Relaxed structures: Hf2Zr2CN3

Films of Hf2Zr2CN3 with (11-20) faces were cut to different thicknesses. Each has the bulk's composition, and bare surfaces. The in-plane lattice was held at the bulk's, and all atoms relaxed.

The (11-20) surface of Hf2Zr2CN3 (R3m), 4.8 Å film, relaxed in PBEsol:
24
Lattice="10.6874 0 0 -0.9721 5.4976 0 0 0 16.2233" pbc="T T F"
C -0.442 2.761 6.462
Zr 9.228 0.641 6.6
N 2.479 1.379 6.616
Zr 6.354 2.15 6.635
Hf 3.363 3.441 6.613
N 7.221 4.067 6.587
Hf 0.527 4.878 6.598
N 4.289 5.384 6.582
C 0.045 0.002 8.112
Hf 3.907 0.705 8.112
N 7.787 1.355 8.112
Hf 0.955 2.086 8.112
N 4.791 2.773 8.112
Zr 8.785 3.412 8.112
N 1.955 4.15 8.112
Zr 5.803 4.834 8.112
Zr 9.228 0.641 9.623
N 2.479 1.379 9.607
Zr 6.354 2.15 9.588
Hf 3.363 3.441 9.61
N 7.221 4.067 9.636
Hf 0.527 4.878 9.625
N 4.289 5.384 9.641
C -0.442 2.761 9.761

The (11-20) surface of Hf2Zr2CN3 (R3m), 6.4 Å film, relaxed in PBEsol:
32
Lattice="10.6874 0 0 -0.9721 5.4976 0 0 0 17.8349" pbc="T T F"
C -0.448 2.781 6.503
Zr 9.195 0.658 6.626
N 2.499 1.393 6.631
Zr 6.3 2.108 6.621
Hf 3.414 3.433 6.649
N 7.206 4.089 6.585
N 4.325 5.439 6.594
Hf 0.535 4.832 6.659
C 0.033 0.003 8.038
Hf 3.914 0.69 8.045
N 7.769 1.356 8.035
Hf 0.961 2.075 8.014
Zr 8.744 3.424 8.034
N 4.805 2.75 8.077
N 1.964 4.144 8.063
Zr 5.818 4.808 8.084
N 5.291 0.001 9.758
Zr 9.23 0.675 9.801
N 2.45 1.395 9.772
Zr 6.304 2.059 9.751
C -0.453 2.752 9.797
Hf 3.428 3.439 9.789
N 7.283 4.104 9.799
Hf 0.475 4.824 9.821
Hf 3.9 0.684 11.186
N 7.692 1.34 11.25
Hf 1.022 2.083 11.176
N 4.811 2.69 11.24
Zr 8.709 3.406 11.208
N 2.013 4.142 11.203
Zr 5.814 4.857 11.214
C 0.038 0.032 11.332

The (11-20) surface of Hf2Zr2CN3 (R3m), 8.1 Å film, relaxed in PBEsol:
40
Lattice="10.6874 0 0 -0.9721 5.4976 0 0 0 19.4466" pbc="T T F"
C -0.44 2.778 6.486
Zr 9.215 0.656 6.615
N 2.492 1.402 6.65
N 7.218 4.084 6.593
Hf 0.538 4.825 6.628
N 4.312 5.439 6.633
Zr 6.31 2.114 6.662
Hf 3.372 3.429 6.657
C 0.036 0 8.047
Hf 3.895 0.704 8.049
N 7.769 1.359 8.05
Zr 8.774 3.418 8.036
Zr 5.826 4.813 8.038
Hf 0.946 2.066 8.05
N 4.804 2.755 8.085
N 1.966 4.14 8.084
Zr 9.236 0.679 9.723
N 2.466 1.393 9.723
Zr 6.313 2.053 9.723
C -0.446 2.755 9.723
Hf 3.408 3.448 9.723
N 7.258 4.107 9.723
Hf 0.48 4.816 9.723
N 4.322 5.489 9.723
C 0.036 0 11.4
Hf 3.895 0.704 11.397
N 7.769 1.359 11.397
Hf 0.946 2.066 11.396
N 4.804 2.755 11.361
Zr 8.774 3.418 11.411
N 1.966 4.14 11.362
Zr 5.826 4.813 11.408
Zr 9.215 0.656 12.832
N 2.492 1.402 12.797
Zr 6.31 2.114 12.785
Hf 3.372 3.429 12.789
Hf 0.538 4.825 12.819
N 4.312 5.439 12.814
N 7.218 4.084 12.854
C -0.44 2.778 12.96
